Crystal record: ScGa3Al2P6 (P3m1)

ScGa3Al2P6 was modelled from InGa3Al2N6 (P3m1; itself made from GaN by substitution) by replacing In by Sc, then replacing N by P.

How was it computed?
PBEsol: plane-wave DFT, gave the structure
PET-MAD-S 1.6+D3(BJ): machine-learned potential, relaxed for itself

The formation energy's elemental references include orthorhombic P.

What does the calculation predict?
Property | PBEsol | PET-MAD-S 1.6+D3(BJ)
Band gap (eV) | 1.05 | n/a
Formation energy (eV/atom) | −0.518 | −0.652
Volume per atom (Å³) | 21.06 | 21.01
Harmonic-mean electron mass (m_e) | 0.697 | n/a
Harmonic-mean hole mass (m_e) | 0.40 | n/a
Mean electronic permittivity | 9.85 | n/a

In PBEsol the gap is indirect; the valence edge is mainly P p.

What is known of its stability?
At 0 K, PBEsol finds it unstable against strain.

Where are the atoms?
The crystal is trigonal (P3m1). Its primitive cell in POSCAR format:
ScGa3Al2P6
1.0
3.8744 0 0
-1.9372 3.3553 0
0 0 19.4437
P Al Ga Sc
6 2 3 1
Direct
0.6667 0.3333 0.2791
0.3333 0.6667 0.1183
0.6667 0.3333 0.6315
0.3333 0.6667 0.4678
0.6667 0.3333 0.9561
0.3333 0.6667 0.7937
0.6667 0.3333 0.509
0.6667 0.3333 0.8336
0.6667 0.3333 0.158
0.3333 0.6667 0.6717
0.3333 0.6667 0.9963
0.3333 0.6667 0.3349

Computing times, on virtual CPUs of a shared Intel Xeon (Granite Rapids) server
Method | k-points | One run
PBEsol | 8×8×2 | 88 s on 1 CPU
PET-MAD-S 1.6+D3(BJ) | n/a | under 1 s on 1 CPU
One run is the wall time to compute the 12-atom cell from scratch, at fixed geometry with those k-points, plus any analysis of its bands, orbitals and charges, which differs between methods.